Relaxed structures: PtNiCu6

One point defect at a time was put into PtNiCu6: Pt-on-Cu antisite (next to 8 Cu, 1 Ni and 3 Pt); Pt-on-Cu antisite (next to 8 Cu, 3 Ni and 1 Pt); Ni-on-Pt antisite. The perfect cell has 32 atoms. Its lattice was held, and the atoms relaxed.

A neutral Pt-on-Cu antisite (next to 8 Cu, 1 Ni and 3 Pt) in PtNiCu6 (C2/m), 32-atom cell, relaxed in r2SCAN:
32
Lattice="0 -7.2987 0 7.9795 0 -0.0847 -3.2596 -3.6494 6.5475" pbc="T T T"
Pt 3.996 -7.299 -0.038
Pt 0.039 -5.538 0.023
Pt 3.915 -3.649 -0.012
Pt 0.039 -1.76 0.023
Cu 5.577 -5.471 0.827
Cu 5.577 -1.828 0.827
Cu 1.622 -7.299 0.882
Cu 1.559 -3.649 0.881
Cu -0.852 -7.299 1.711
Cu 3.139 -5.475 1.658
Cu -0.838 -3.649 1.701
Cu 3.139 -1.824 1.658
Cu 4.77 -7.299 2.442
Cu 4.763 -3.649 2.44
Cu 0.768 -5.479 2.484
Cu 0.768 -1.82 2.484
Ni 2.356 -7.299 3.2
Ni 2.353 -3.649 3.219
Ni -1.623 -5.472 3.271
Ni -1.623 -1.826 3.271
Cu 3.963 -9.147 3.973
Cu -0.043 -7.299 4.025
Cu 3.963 -5.45 3.973
Cu -0.042 -3.649 4.016
Cu 1.54 -9.148 4.795
Cu 1.54 -5.449 4.795
Cu -2.4 -3.649 4.837
Cu -2.377 -7.299 4.861
Cu -0.857 -9.137 5.629
Pt 3.127 -7.299 5.581
Cu -0.857 -5.46 5.629
Cu 3.119 -3.649 5.581

A neutral Pt-on-Cu antisite (next to 8 Cu, 1 Ni and 3 Pt) in PtNiCu6 (C2/m), 32-atom cell, relaxed in PBEsol:
32
Lattice="0 -7.2652 0 7.9594 0 -0.0775 -3.2458 -3.6326 6.5134" pbc="T T T"
Pt 3.984 -7.265 -0.033
Pt 0.036 -5.511 0.021
Pt 3.911 -3.633 -0.012
Pt 0.036 -1.754 0.021
Cu 5.563 -5.447 0.824
Cu 5.563 -1.818 0.824
Cu 1.616 -7.265 0.875
Cu 1.558 -3.633 0.872
Cu 7.111 -7.265 1.621
Cu 3.132 -5.449 1.648
Cu 3.132 -1.816 1.648
Cu -0.833 -3.633 1.69
Cu 4.759 -7.265 2.434
Cu 4.754 -3.633 2.43
Cu 0.768 -5.453 2.471
Cu 0.768 -1.812 2.471
Ni 2.352 -7.265 3.189
Ni 2.349 -3.633 3.206
Ni -1.616 -5.447 3.255
Ni -1.616 -1.818 3.255
Cu 3.955 -9.105 3.959
Cu -0.039 -7.265 4.007
Cu 3.955 -5.425 3.959
Cu -0.038 -3.633 3.999
Cu 1.541 -9.106 4.777
Cu -2.367 -7.265 4.839
Cu 1.541 -5.425 4.777
Cu -2.39 -3.633 4.816
Cu -0.85 -9.094 5.607
Pt 3.126 -7.265 5.562
Cu -0.85 -5.436 5.607
Cu 3.115 -3.633 5.563

A neutral Pt-on-Cu antisite (next to 8 Cu, 3 Ni and 1 Pt) in PtNiCu6 (C2/m), 32-atom cell, relaxed in r2SCAN:
32
Lattice="0 -7.2987 0 7.9795 0 -0.0847 -3.2596 -3.6494 6.5475" pbc="T T T"
Pt 0.009 -5.477 0.006
Pt 0.009 -1.821 0.006
Cu 5.584 -5.464 0.799
Cu 5.584 -1.835 0.799
Cu 1.597 -7.299 0.864
Cu 1.585 -3.649 0.878
Cu 3.118 -5.455 1.639
Cu 7.132 -3.649 1.604
Cu 3.118 -1.844 1.639
Cu -0.793 -7.299 1.685
Cu 4.754 -3.649 2.433
Pt 4.772 -7.299 2.464
Cu 0.771 -5.473 2.483
Cu 0.771 -1.826 2.483
Ni 2.33 -7.299 3.242
Ni 2.345 -3.649 3.233
Ni -1.615 -5.447 3.279
Ni -1.615 -1.852 3.279
Cu 3.931 -9.157 4.005
Cu -0.042 -7.299 4.024
Cu 3.931 -5.44 4.005
Cu -0.043 -3.649 4.008
Cu 1.571 -9.118 4.805
Cu 1.571 -5.479 4.805
Cu -2.382 -7.299 4.924
Cu -2.405 -3.649 4.855
Cu -0.857 -9.127 5.634
Cu 3.13 -7.299 5.606
Cu -0.857 -5.47 5.634
Cu 3.137 -3.649 5.593
Pt 0.719 -3.649 6.45
Pt 0.72 -7.299 6.499

A neutral Pt-on-Cu antisite (next to 8 Cu, 3 Ni and 1 Pt) in PtNiCu6 (C2/m), 32-atom cell, relaxed in PBEsol:
32
Lattice="0 -7.2652 0 7.9594 0 -0.0775 -3.2458 -3.6326 6.5134" pbc="T T T"
Pt 0.009 -5.452 0.006
Pt 0.009 -1.813 0.006
Cu 5.57 -5.439 0.796
Cu 5.57 -1.826 0.796
Cu 1.594 -7.265 0.857
Cu 1.582 -3.633 0.871
Cu 3.113 -5.43 1.631
Cu 7.116 -3.633 1.599
Cu 3.113 -1.835 1.631
Cu -0.792 -7.265 1.673
Cu 4.744 -3.633 2.424
Pt 4.761 -7.265 2.453
Cu 0.77 -5.448 2.471
Cu 0.77 -1.818 2.471
Ni 2.328 -7.265 3.229
Ni 2.342 -3.633 3.221
Ni -1.609 -5.424 3.261
Ni -1.609 -1.841 3.261
Cu 3.926 -9.114 3.99
Cu -0.039 -7.265 4.006
Cu 3.926 -5.417 3.99
Cu -0.04 -3.633 3.99
Cu 1.571 -9.077 4.787
Cu 1.571 -5.454 4.787
Cu -2.395 -3.633 4.833
Cu -2.373 -7.265 4.898
Cu -0.85 -9.085 5.61
Cu 3.128 -7.265 5.584
Cu -0.85 -5.445 5.61
Cu 3.134 -3.633 5.575
Pt 0.723 -3.633 6.422
Pt 0.725 -7.265 6.468

A neutral Ni-on-Pt antisite in PtNiCu6 (C2/m), 32-atom cell, relaxed in r2SCAN:
{"group": "C2/m", "cell": {"a": 14.628, "b": 7.299, "c": 7.98, "beta": 117.07}, "sites": [["Cu", "4i", 0.0653, 0, 0.2592], ["Cu", "4i", 0.0678, 0.5, 0.2549], ["Cu", "4i", 0.1294, 0.5, 0.9986], ["Cu", "4i", 0.1298, 0, 0.0008], ["Cu", "4i", 0.1882, 0, 0.7487], ["Cu", "4i", 0.1902, 0.5, 0.7519], ["Cu", "8j", 0.0658, 0.2433, 0.7491], ["Cu", "8j", 0.1271, 0.246, 0.4996], ["Cu", "8j", 0.1915, 0.25, 0.2543], ["Ni", "2c", 0, 0, 0.5], ["Ni", "4e", 0.25, 0.25, 0], ["Ni", "4i", 0.2495, 0, 0.4993], ["Pt", "2d", 0, 0.5, 0.5], ["Pt", "4g", 0, 0.249, 0]]}

A neutral Ni-on-Pt antisite in PtNiCu6 (C2/m), 32-atom cell, relaxed in PBEsol:
{"group": "C2/m", "cell": {"a": 14.555, "b": 7.265, "c": 7.96, "beta": 117.05}, "sites": [["Cu", "4i", 0.0653, 0, 0.2588], ["Cu", "4i", 0.0674, 0.5, 0.2545], ["Cu", "4i", 0.1291, 0.5, 0.9984], ["Cu", "4i", 0.1296, 0, 0.0006], ["Cu", "4i", 0.1882, 0, 0.7487], ["Cu", "4i", 0.1901, 0.5, 0.7518], ["Cu", "8j", 0.0656, 0.2437, 0.7491], ["Cu", "8j", 0.127, 0.2461, 0.4995], ["Cu", "8j", 0.1913, 0.2501, 0.2541], ["Ni", "2c", 0, 0, 0.5], ["Ni", "4e", 0.25, 0.25, 0], ["Ni", "4i", 0.2496, 0, 0.4994], ["Pt", "2d", 0, 0.5, 0.5], ["Pt", "4g", 0, 0.2489, 0]]}
